Relaxed structures: HfI4

The amount of Zr in HfI4 was varied, by putting it in place of one Hf atom in cells of 60, 40 and 20 atoms. In each cell the atoms and the lattice relaxed.

HfI4 (P2/c), relaxed in HSE06+D3 (VASP):
{"group": "P2/c", "cell": {"a": 7.4, "b": 8.688, "c": 7.091, "beta": 107.56}, "sites": [["Hf", "2e", 0, 0.1519, 0.25], ["I", "4g", 0.2243, 0.1074, 0.9904], ["I", "4g", 0.2501, 0.3536, 0.4707]]}

HfI4 (P2/c), relaxed in rVV10 (our DFT code):
{"group": "P2/c", "cell": {"a": 7.181, "b": 8.374, "c": 7.077, "beta": 108.65}, "sites": [["Hf", "2e", 0, 0.1592, 0.25], ["I", "4g", 0.2395, 0.1154, 0.9942], ["I", "4g", 0.2583, 0.371, 0.4884]]}

HfI4 (P2/c), relaxed in r2SCAN+D3(BJ) (our DFT code):
{"group": "P2/c", "cell": {"a": 7.256, "b": 8.448, "c": 7.071, "beta": 108.47}, "sites": [["Hf", "2e", 0, 0.1551, 0.25], ["I", "4g", 0.2325, 0.1123, 0.994], ["I", "4g", 0.2542, 0.3638, 0.4811]]}

HfI4 (P2/c), relaxed in r2SCAN+D3(BJ)-ATM (our DFT code):
{"group": "P2/c", "cell": {"a": 7.279, "b": 8.483, "c": 7.082, "beta": 108.37}, "sites": [["Hf", "2e", 0, 0.1548, 0.25], ["I", "4g", 0.2315, 0.1118, 0.9937], ["I", "4g", 0.2536, 0.3627, 0.4799]]}

Zr substituting for Hf in HfI4 (P2/c), 8.33% Zr, relaxed in HSE06+D3 (VASP):
{"group": "C2", "cell": {"a": 23.406, "b": 17.354, "c": 14.362, "beta": 116.54}, "sites": [["Hf", "2a", 0, 0.4925, 0], ["Hf", "2a", 0, 0.9929, 0], ["Hf", "2b", 0, 0.3406, 0.5], ["Hf", "4c", 0.1666, 0.3407, 0.1666], ["Hf", "4c", 0.1666, 0.8409, 0.1666], ["Hf", "4c", 0.1667, 0.4926, 0.6667], ["Hf", "4c", 0.1668, 0.9928, 0.6669], ["I", "4c", 0.0313, 0.7384, 0.6582], ["I", "4c", 0.0317, 0.0938, 0.1568], ["I", "4c", 0.0317, 0.2397, 0.6568], ["I", "4c", 0.0319, 0.5935, 0.1568], ["I", "4c", 0.0428, 0.3628, 0.1548], ["I", "4c", 0.0428, 0.8632, 0.1548], ["I", "4c", 0.0428, 0.4704, 0.6548], ["I", "4c", 0.0433, 0.9708, 0.6559], ["I", "4c", 0.1237, 0.4702, 0.0115], ["I", "4c", 0.1238, 0.3629, 0.5118], ["I", "4c", 0.1239, 0.9706, 0.0119], ["I", "4c", 0.1248, 0.8632, 0.5121], ["I", "4c", 0.1348, 0.7399, 0.0098], ["I", "4c", 0.135, 0.5936, 0.5099], ["I", "4c", 0.135, 0.2396, 0.0099], ["I", "4c", 0.1351, 0.0937, 0.5101], ["I", "4c", 0.1982, 0.7398, 0.3233], ["I", "4c", 0.1983, 0.5937, 0.8234], ["I", "4c", 0.1984, 0.2397, 0.3234], ["I", "4c", 0.1991, 0.0938, 0.8238], ["I", "4c", 0.2092, 0.4705, 0.321], ["I", "4c", 0.2095, 0.9705, 0.3215], ["I", "4c", 0.2095, 0.363, 0.8215], ["I", "4c", 0.2096, 0.863, 0.8217], ["Zr", "2b", 0, 0.8395, 0.5]]}

Zr substituting for Hf in HfI4 (P2/c), 8.33% Zr, relaxed in rVV10 (our DFT code):
{"group": "C2", "cell": {"a": 23.174, "b": 16.755, "c": 13.837, "beta": 115.64}, "sites": [["Hf", "2a", 0, 0.496, 0], ["Hf", "2a", 0, 0.9964, 0], ["Hf", "2b", 0, 0.3371, 0.5], ["Hf", "4c", 0.1665, 0.9963, 0.6668], ["Hf", "4c", 0.1667, 0.8373, 0.1667], ["Hf", "4c", 0.1667, 0.4962, 0.6667], ["Hf", "4c", 0.1667, 0.3372, 0.1667], ["I", "4c", 0.0365, 0.1022, 0.1655], ["I", "4c", 0.0365, 0.2313, 0.6656], ["I", "4c", 0.0365, 0.7302, 0.6669], ["I", "4c", 0.0366, 0.6019, 0.1655], ["I", "4c", 0.0415, 0.3588, 0.1612], ["I", "4c", 0.0415, 0.8591, 0.1612], ["I", "4c", 0.0415, 0.4743, 0.6612], ["I", "4c", 0.0418, 0.9748, 0.662], ["I", "4c", 0.1251, 0.4742, 0.0052], ["I", "4c", 0.1252, 0.359, 0.5054], ["I", "4c", 0.1252, 0.9745, 0.0055], ["I", "4c", 0.1259, 0.8592, 0.5055], ["I", "4c", 0.1302, 0.7314, 0.0012], ["I", "4c", 0.1302, 0.6021, 0.5011], ["I", "4c", 0.1303, 0.1021, 0.5012], ["I", "4c", 0.1303, 0.2313, 0.0012], ["I", "4c", 0.2031, 0.6021, 0.8322], ["I", "4c", 0.2031, 0.7314, 0.3322], ["I", "4c", 0.2031, 0.2313, 0.3322], ["I", "4c", 0.2035, 0.1022, 0.8324], ["I", "4c", 0.208, 0.4745, 0.3274], ["I", "4c", 0.2082, 0.8589, 0.8279], ["I", "4c", 0.2082, 0.359, 0.8279], ["I", "4c", 0.2082, 0.9745, 0.3279], ["Zr", "2b", 0, 0.836, 0.5]]}

Zr substituting for Hf in HfI4 (P2/c), 8.33% Zr, relaxed in r2SCAN+D3(BJ) (our DFT code):
{"group": "C2", "cell": {"a": 23.254, "b": 16.897, "c": 13.987, "beta": 116.09}, "sites": [["Hf", "2a", 0, 0.4941, 0], ["Hf", "2a", 0, 0.9944, 0], ["Hf", "2b", 0, 0.339, 0.5], ["Hf", "4c", 0.1666, 0.8392, 0.1667], ["Hf", "4c", 0.1666, 0.9944, 0.6669], ["Hf", "4c", 0.1667, 0.3391, 0.1667], ["Hf", "4c", 0.1667, 0.4942, 0.6667], ["I", "4c", 0.0346, 0.7334, 0.6632], ["I", "4c", 0.0347, 0.0987, 0.1617], ["I", "4c", 0.0347, 0.2348, 0.6617], ["I", "4c", 0.0348, 0.5985, 0.1617], ["I", "4c", 0.0425, 0.3604, 0.1588], ["I", "4c", 0.0426, 0.8607, 0.1589], ["I", "4c", 0.0426, 0.4728, 0.6588], ["I", "4c", 0.043, 0.9733, 0.6599], ["I", "4c", 0.124, 0.4727, 0.0075], ["I", "4c", 0.1241, 0.3605, 0.5078], ["I", "4c", 0.1241, 0.973, 0.0079], ["I", "4c", 0.1249, 0.8608, 0.508], ["I", "4c", 0.1319, 0.7349, 0.0049], ["I", "4c", 0.1321, 0.0986, 0.505], ["I", "4c", 0.1321, 0.5986, 0.5049], ["I", "4c", 0.1321, 0.2348, 0.005], ["I", "4c", 0.2012, 0.7349, 0.3283], ["I", "4c", 0.2013, 0.5986, 0.8283], ["I", "4c", 0.2013, 0.2348, 0.3284], ["I", "4c", 0.2019, 0.0988, 0.8287], ["I", "4c", 0.209, 0.473, 0.325], ["I", "4c", 0.2093, 0.8605, 0.8255], ["I", "4c", 0.2093, 0.9729, 0.3255], ["I", "4c", 0.2093, 0.3606, 0.8255], ["Zr", "2b", 0, 0.8377, 0.5]]}

Zr substituting for Hf in HfI4 (P2/c), 12.5% Zr, relaxed in HSE06+D3 (VASP):
{"group": "C2", "cell": {"a": 17.07, "b": 17.29, "c": 14.207, "beta": 124.39}, "sites": [["Hf", "2a", 0, 0.4241, 0], ["Hf", "2b", 0, 0.4242, 0.5], ["Hf", "2b", 0, 0.9241, 0.5], ["Hf", "4c", 0, 0.5761, 0.75], ["Hf", "4c", 0.0001, 0.0761, 0.2502], ["I", "4c", 0.1122, 0.9459, 0.7413], ["I", "4c", 0.1122, 0.5542, 0.4912], ["I", "4c", 0.1122, 0.4461, 0.2413], ["I", "4c", 0.1123, 0.5541, 0.9913], ["I", "4c", 0.1123, 0.4461, 0.7413], ["I", "4c", 0.1123, 0.0541, 0.4916], ["I", "4c", 0.1128, 0.0544, 0.9907], ["I", "4c", 0.1131, 0.9461, 0.243], ["I", "4c", 0.1246, 0.1776, 0.7627], ["I", "4c", 0.1253, 0.3227, 0.0143], ["I", "4c", 0.1253, 0.3228, 0.5142], ["I", "4c", 0.1253, 0.6775, 0.7644], ["I", "4c", 0.1254, 0.8226, 0.5144], ["I", "4c", 0.1254, 0.6775, 0.2644], ["I", "4c", 0.1255, 0.1774, 0.2644], ["I", "4c", 0.1271, 0.8212, 0.0157], ["Zr", "2a", 0, 0.9227, 0]]}

Zr substituting for Hf in HfI4 (P2/c), 12.5% Zr, relaxed in rVV10 (our DFT code):
{"group": "C2", "cell": {"a": 16.636, "b": 16.756, "c": 14.16, "beta": 125.08}, "sites": [["Hf", "2a", 0, 0.4205, 0], ["Hf", "2b", 0, 0.4206, 0.5], ["Hf", "2b", 0, 0.9206, 0.5], ["Hf", "4c", 0, 0.5796, 0.7501], ["Hf", "4c", 0, 0.0795, 0.2498], ["I", "4c", 0.1196, 0.5578, 0.4975], ["I", "4c", 0.1196, 0.9422, 0.7476], ["I", "4c", 0.1196, 0.0578, 0.4977], ["I", "4c", 0.1197, 0.4424, 0.2475], ["I", "4c", 0.1197, 0.5577, 0.9976], ["I", "4c", 0.1197, 0.4424, 0.7476], ["I", "4c", 0.1201, 0.0581, 0.9973], ["I", "4c", 0.1204, 0.9425, 0.2489], ["I", "4c", 0.1285, 0.1854, 0.7587], ["I", "4c", 0.129, 0.3146, 0.0098], ["I", "4c", 0.129, 0.6855, 0.7599], ["I", "4c", 0.1291, 0.3148, 0.5098], ["I", "4c", 0.1291, 0.8147, 0.51], ["I", "4c", 0.1292, 0.6854, 0.2599], ["I", "4c", 0.1293, 0.1854, 0.26], ["I", "4c", 0.1304, 0.8135, 0.0105], ["Zr", "2a", 0, 0.9193, 0]]}

Zr substituting for Hf in HfI4 (P2/c), 12.5% Zr, relaxed in r2SCAN+D3(BJ) (our DFT code):
{"group": "C2", "cell": {"a": 16.756, "b": 16.899, "c": 14.149, "beta": 124.75}, "sites": [["Hf", "2a", 0, 0.4225, 0], ["Hf", "2b", 0, 0.4226, 0.5], ["Hf", "2b", 0, 0.9226, 0.5], ["Hf", "4c", 0, 0.0776, 0.25], ["Hf", "4c", 0, 0.5776, 0.7501], ["I", "4c", 0.1161, 0.5563, 0.4941], ["I", "4c", 0.1162, 0.9438, 0.7442], ["I", "4c", 0.1162, 0.444, 0.2442], ["I", "4c", 0.1162, 0.0562, 0.4945], ["I", "4c", 0.1163, 0.5562, 0.9943], ["I", "4c", 0.1163, 0.444, 0.7442], ["I", "4c", 0.1168, 0.0566, 0.9938], ["I", "4c", 0.1171, 0.944, 0.2458], ["I", "4c", 0.1264, 0.182, 0.7602], ["I", "4c", 0.127, 0.3182, 0.0115], ["I", "4c", 0.127, 0.682, 0.7616], ["I", "4c", 0.127, 0.3183, 0.5115], ["I", "4c", 0.1271, 0.8182, 0.5117], ["I", "4c", 0.1271, 0.6819, 0.2617], ["I", "4c", 0.1272, 0.1819, 0.2616], ["I", "4c", 0.1287, 0.8167, 0.0125], ["Zr", "2a", 0, 0.921, 0]]}

Zr substituting for Hf in HfI4 (P2/c), 25% Zr, relaxed in HSE06+D3 (VASP):
{"group": "P2", "cell": {"a": 8.687, "b": 8.725, "c": 11.527, "beta": 92.14}, "sites": [["Hf", "1d", 0.5, 0.151, 0.5], ["Hf", "2e", 0.25, 0.8482, 0.2501], ["I", "2e", 0.018, 0.6473, 0.2678], ["I", "2e", 0.021, 0.1063, 0.2468], ["I", "2e", 0.2308, 0.8923, 0.0053], ["I", "2e", 0.2338, 0.3552, 0.981], ["I", "2e", 0.2682, 0.3521, 0.5176], ["I", "2e", 0.2711, 0.8928, 0.4954], ["I", "2e", 0.4792, 0.1065, 0.2549], ["I", "2e", 0.4818, 0.6467, 0.234], ["Zr", "1a", 0, 0.154, 0]]}

Zr substituting for Hf in HfI4 (P2/c), 25% Zr, relaxed in rVV10 (our DFT code):
{"group": "P2", "cell": {"a": 8.326, "b": 8.38, "c": 11.586, "beta": 90.87}, "sites": [["Hf", "1d", 0.5, 0.1585, 0.5], ["Hf", "2e", 0.2497, 0.8409, 0.2498], ["I", "2e", 0.0016, 0.6292, 0.2602], ["I", "2e", 0.0083, 0.1148, 0.249], ["I", "2e", 0.2429, 0.8837, 0.0026], ["I", "2e", 0.2501, 0.3729, 0.9895], ["I", "2e", 0.2519, 0.3702, 0.51], ["I", "2e", 0.2587, 0.8842, 0.4977], ["I", "2e", 0.4915, 0.1152, 0.2523], ["I", "2e", 0.4979, 0.6289, 0.2411], ["Zr", "1a", 0, 0.1614, 0]]}

Zr substituting for Hf in HfI4 (P2/c), 25% Zr, relaxed in r2SCAN+D3(BJ) (our DFT code):
{"group": "P2", "cell": {"a": 8.383, "b": 8.451, "c": 11.632, "beta": 91.52}, "sites": [["Hf", "1d", 0.5, 0.1545, 0.5], ["Hf", "2e", 0.2499, 0.8447, 0.2499], ["I", "2e", 0.0074, 0.6362, 0.2618], ["I", "2e", 0.0119, 0.1118, 0.2458], ["I", "2e", 0.2397, 0.8867, 0.0062], ["I", "2e", 0.2447, 0.3663, 0.9875], ["I", "2e", 0.2576, 0.3632, 0.5117], ["I", "2e", 0.2621, 0.8872, 0.4944], ["I", "2e", 0.4881, 0.1121, 0.2557], ["I", "2e", 0.4924, 0.6358, 0.2397], ["Zr", "1a", 0, 0.1578, 0]]}

Zr substituting for Hf in HfI4 (P2/c), 25% Zr, relaxed in r2SCAN+D3(BJ)-ATM (our DFT code):
{"group": "P2", "cell": {"a": 8.411, "b": 8.486, "c": 11.653, "beta": 91.61}, "sites": [["Hf", "1d", 0.5, 0.1542, 0.5], ["Hf", "2e", 0.25, 0.845, 0.2499], ["I", "2e", 0.0082, 0.6373, 0.262], ["I", "2e", 0.0124, 0.1112, 0.2454], ["I", "2e", 0.2392, 0.8873, 0.0066], ["I", "2e", 0.2438, 0.3653, 0.9872], ["I", "2e", 0.2584, 0.3621, 0.512], ["I", "2e", 0.2627, 0.8878, 0.494], ["I", "2e", 0.4876, 0.1115, 0.2561], ["I", "2e", 0.4916, 0.6368, 0.2394], ["Zr", "1a", 0, 0.1574, 0]]}
